Relaxed structures: WRh3

In WRh3, every Rh atom was replaced by Pd, Pt or Au. Each began in the structure of WRh3, and the atoms and the lattice relaxed within its symmetry.

WPd3 (P63/mmc), relaxed in BEEF-vdW (VASP):
{"group": "P6_3/mmc", "cell": {"a": 5.551, "c": 4.636}, "sites": [["Pd", "6h", 0.1709, 0.3419, 0.25], ["W", "2d", "1/3", "2/3", 0.75]]}

WPd3 (P63/mmc), relaxed in r2SCAN+rVV10 (our DFT code):
{"group": "P6_3/mmc", "cell": {"a": 5.453, "c": 4.57}, "sites": [["Pd", "6h", 0.1705, 0.341, 0.25], ["W", "2d", "1/3", "2/3", 0.75]]}

WPd3 (P63/mmc), relaxed in HSEsol (our DFT code):
{"group": "P6_3/mmc", "cell": {"a": 5.41, "c": 4.54}, "sites": [["Pd", "6h", 0.1707, 0.3414, 0.25], ["W", "2d", "1/3", "2/3", 0.75]]}

WPt3 (P63/mmc), relaxed in LDA (SIESTA):
{"group": "P6_3/mmc", "cell": {"a": 5.472, "c": 4.572}, "sites": [["Pt", "6h", 0.1714, 0.3428, 0.25], ["W", "2d", "1/3", "2/3", 0.75]]}

WAu3 (P63/mmc), unstable to distortion according to a learned potential, relaxed in r2SCAN+rVV10 (our DFT code):
{"group": "P6_3/mmc", "cell": {"a": 5.864, "c": 4.513}, "sites": [["Au", "6h", 0.1711, 0.3422, 0.25], ["W", "2d", "1/3", "2/3", 0.75]]}

WAu3 (P63/mmc), unstable to distortion according to a learned potential, relaxed in HSE06 (our DFT code):
{"group": "P6_3/mmc", "cell": {"a": 5.877, "c": 4.522}, "sites": [["Au", "6h", 0.1712, 0.3423, 0.25], ["W", "2d", "1/3", "2/3", 0.75]]}

WAu3 (P63/mmc), unstable to distortion according to a learned potential, relaxed in LDA (SIESTA):
{"group": "P6_3/mmc", "cell": {"a": 5.789, "c": 4.501}, "sites": [["Au", "6h", 0.1698, 0.3396, 0.25], ["W", "2d", "1/3", "2/3", 0.75]]}

WPd3 (P63/mmc), held on the lattice of WRh3, relaxed in r2SCAN (our DFT code):
{"group": "P6_3/mmc", "cell": {"a": 5.465, "c": 4.342}, "sites": [["Pd", "6h", 0.1708, 0.3416, 0.25], ["W", "2d", "1/3", "2/3", 0.75]]}

WPd3 (P63/mmc), held on the lattice of WRh3, relaxed in PBEsol (our DFT code):
{"group": "P6_3/mmc", "cell": {"a": 5.439, "c": 4.328}, "sites": [["Pd", "6h", 0.1706, 0.3412, 0.25], ["W", "2d", "1/3", "2/3", 0.75]]}

WPd3 (P63/mmc), held on the lattice of WRh3, relaxed in r2SCAN+rVV10 (our DFT code):
{"group": "P6_3/mmc", "cell": {"a": 5.45, "c": 4.332}, "sites": [["Pd", "6h", 0.1706, 0.3412, 0.25], ["W", "2d", "1/3", "2/3", 0.75]]}

WPd3 (P63/mmc), held on the lattice of WRh3, relaxed in HSE06 (our DFT code):
{"group": "P6_3/mmc", "cell": {"a": 5.449, "c": 4.3}, "sites": [["Pd", "6h", 0.1713, 0.3426, 0.25], ["W", "2d", "1/3", "2/3", 0.75]]}

WPd3 (P63/mmc), held on the lattice of WRh3, relaxed in LDA (SIESTA):
{"group": "P6_3/mmc", "cell": {"a": 5.413, "c": 4.312}, "sites": [["Pd", "6h", 0.1704, 0.3407, 0.25], ["W", "2d", "1/3", "2/3", 0.75]]}
